Relaxed structures: Hf5Si3

In Hf5Si3, one Hf atom in 30 (8-fold site) was replaced by Na or Mo. All runs used one cell of 48 atoms, in which the atoms and the lattice relaxed.

Hf5Si3 (P-31m), relaxed in r2SCAN:
{"group": "P-31m", "cell": {"a": 7.865, "c": 5.475}, "sites": [["Hf", "2c", "1/3", "2/3", 0], ["Hf", "2d", "1/3", "2/3", 0.5], ["Hf", "6k", 0, 0.253, 0.75], ["Si", "6k", 0, 0.3906, 0.2501]]}

Hf5Si3 (P-31m), relaxed in PBEsol:
{"group": "P-31m", "cell": {"a": 7.821, "c": 5.436}, "sites": [["Hf", "2c", "1/3", "2/3", 0], ["Hf", "2d", "1/3", "2/3", 0.5], ["Hf", "6k", 0, 0.2521, 0.25], ["Si", "6k", 0, 0.3913, 0.7499]]}

Hf5Si3 (P-31m), relaxed in HSE06:
{"group": "P-31m", "cell": {"a": 7.875, "c": 5.488}, "sites": [["Hf", "2c", "1/3", "2/3", 0], ["Hf", "2d", "1/3", "2/3", 0.5], ["Hf", "6k", 0, 0.2533, 0.7499], ["Si", "6k", 0, 0.3908, 0.2501]]}

Na substituting for Hf (8-fold site) in Hf5Si3 (P-31m), 1 in 30, relaxed in r2SCAN:
{"group": "R32", "cell": {"a": 13.613, "c": 16.474}, "sites": [["Hf", "3a", 0, 0, 0], ["Hf", "6c", 0, 0, 0.1657], ["Hf", "6c", 0, 0, 0.3351], ["Hf", "9d", 0, 0.3329, 0], ["Hf", "9e", 0, 0.332, 0.5], ["Hf", "18f", 0.0831, 0.582, 0.0828], ["Hf", "18f", 0.0838, 0.8349, 0.7504], ["Hf", "18f", 0.0839, 0.8349, 0.0833], ["Na", "3b", 0, 0, 0.5], ["Si", "18f", 0.0728, 0.2031, 0.9162], ["Si", "18f", 0.073, 0.2032, 0.2494], ["Si", "18f", 0.0738, 0.2041, 0.5855]]}

Na substituting for Hf (8-fold site) in Hf5Si3 (P-31m), 1 in 30, relaxed in PBEsol:
{"group": "R32", "cell": {"a": 13.538, "c": 16.348}, "sites": [["Hf", "3b", 0, 0, 0.5], ["Hf", "6c", 0, 0, 0.165], ["Hf", "6c", 0, 0, 0.3342], ["Hf", "9d", 0, 0.3323, 0], ["Hf", "9e", 0, 0.3329, 0.5], ["Hf", "18f", 0.0828, 0.5824, 0.5829], ["Hf", "18f", 0.0835, 0.8343, 0.2502], ["Hf", "18f", 0.0837, 0.8343, 0.5833], ["Na", "3a", 0, 0, 0], ["Si", "18f", 0.0723, 0.2028, 0.4163], ["Si", "18f", 0.0724, 0.2029, 0.7495], ["Si", "18f", 0.0731, 0.204, 0.0852]]}

Na substituting for Hf (8-fold site) in Hf5Si3 (P-31m), 1 in 30, relaxed in HSE06:
{"group": "R32", "cell": {"a": 13.629, "c": 16.509}, "sites": [["Hf", "3b", 0, 0, 0.5], ["Hf", "6c", 0, 0, 0.1646], ["Hf", "6c", 0, 0, 0.3343], ["Hf", "9d", 0, 0.3321, 0], ["Hf", "9e", 0, 0.3328, 0.5], ["Hf", "18f", 0.0832, 0.5818, 0.5829], ["Hf", "18f", 0.0838, 0.8351, 0.2503], ["Hf", "18f", 0.0841, 0.8351, 0.5833], ["Na", "3a", 0, 0, 0], ["Si", "18f", 0.0727, 0.203, 0.4162], ["Si", "18f", 0.0729, 0.2032, 0.7493], ["Si", "18f", 0.0736, 0.2041, 0.0855]]}

Mo substituting for Hf (8-fold site) in Hf5Si3 (P-31m), 1 in 30, relaxed in r2SCAN:
{"group": "R32", "cell": {"a": 13.589, "c": 16.364}, "sites": [["Hf", "3a", 0, 0, 0], ["Hf", "6c", 0, 0, 0.1666], ["Hf", "6c", 0, 0, 0.3369], ["Hf", "9d", 0, 0.3349, 0], ["Hf", "9e", 0, 0.3349, 0.5], ["Hf", "18f", 0.0828, 0.5819, 0.7509], ["Hf", "18f", 0.0835, 0.8347, 0.4169], ["Hf", "18f", 0.0849, 0.8365, 0.749], ["Mo", "3b", 0, 0, 0.5], ["Si", "18f", 0.0708, 0.2008, 0.5787], ["Si", "18f", 0.0732, 0.2031, 0.9175], ["Si", "18f", 0.0736, 0.2028, 0.2506]]}

Mo substituting for Hf (8-fold site) in Hf5Si3 (P-31m), 1 in 30, relaxed in PBEsol:
{"group": "R32", "cell": {"a": 13.514, "c": 16.249}, "sites": [["Hf", "3a", 0, 0, 0], ["Hf", "6c", 0, 0, 0.1666], ["Hf", "6c", 0, 0, 0.3367], ["Hf", "9d", 0, 0.3349, 0], ["Hf", "9e", 0, 0.335, 0.5], ["Hf", "18f", 0.0825, 0.5822, 0.751], ["Hf", "18f", 0.0832, 0.8342, 0.4167], ["Hf", "18f", 0.0846, 0.8359, 0.749], ["Mo", "3b", 0, 0, 0.5], ["Si", "18f", 0.0703, 0.2003, 0.5786], ["Si", "18f", 0.0726, 0.2028, 0.9175], ["Si", "18f", 0.0731, 0.2024, 0.2505]]}

Mo substituting for Hf (8-fold site) in Hf5Si3 (P-31m), 1 in 30, relaxed in HSE06:
{"group": "R32", "cell": {"a": 13.602, "c": 16.405}, "sites": [["Hf", "3a", 0, 0, 0], ["Hf", "6c", 0, 0, 0.1665], ["Hf", "6c", 0, 0, 0.3373], ["Hf", "9d", 0, 0.3349, 0], ["Hf", "9e", 0, 0.3349, 0.5], ["Hf", "18f", 0.0828, 0.5817, 0.751], ["Hf", "18f", 0.0837, 0.835, 0.4169], ["Hf", "18f", 0.0851, 0.5816, 0.4156], ["Mo", "3b", 0, 0, 0.5], ["Si", "18f", 0.0708, 0.2006, 0.5786], ["Si", "18f", 0.0731, 0.2029, 0.9175], ["Si", "18f", 0.0735, 0.2027, 0.2505]]}
